Relaxed structures: Pb3SnS4

The amount of I in Pb3SnS4 was varied, by putting it in place of one S atom (next to 6 Pb) in cells of 32, 16 and 8 atoms. In each cell the atoms and the lattice relaxed.

I substituting for S (next to 6 Pb) in Pb3SnS4 (P4/mmm), 6.25% I, relaxed in PBE (VASP):
{"group": "I4/mmm", "cell": {"a": 8.527, "c": 24.083}, "sites": [["I", "2b", 0, 0, 0.5], ["Pb", "4e", 0, 0, 0.1287], ["Pb", "4e", 0, 0, 0.3634], ["Pb", "8g", 0, 0.5, 0.1263], ["Pb", "8h", 0.2346, 0.2346, 0], ["S", "2a", 0, 0, 0], ["S", "4c", 0, 0.5, 0], ["S", "4d", 0, 0.5, 0.25], ["S", "4e", 0, 0, 0.2475], ["S", "16m", 0.25, 0.25, 0.373], ["Sn", "8f", 0.25, 0.25, 0.25]]}

I substituting for S (next to 6 Pb) in Pb3SnS4 (P4/mmm), 12.5% I, relaxed in PBE (VASP):
{"group": "I4/mmm", "cell": {"a": 6.113, "c": 24.189}, "sites": [["I", "2b", 0, 0, 0.5], ["Pb", "4c", 0, 0.5, 0], ["Pb", "4e", 0, 0, 0.1234], ["Pb", "4e", 0, 0, 0.36], ["S", "2a", 0, 0, 0], ["S", "4e", 0, 0, 0.2464], ["S", "8g", 0, 0.5, 0.127], ["Sn", "4d", 0, 0.5, 0.25]]}

I substituting for S (next to 6 Pb) in Pb3SnS4 (P4/mmm), 25% I, relaxed in PBE (VASP):
8
Lattice="-4.4016 0 0 0 -4.4016 0 0 0 12.3825" pbc="T T T"
S -2.201 -2.201 0
Sn 0 0 0
Pb -2.201 -2.201 2.771
S 0 0 3.016
I -2.201 -2.201 6.191
Pb 0 0 6.191
S 0 0 9.367
Pb -2.201 -2.201 9.611
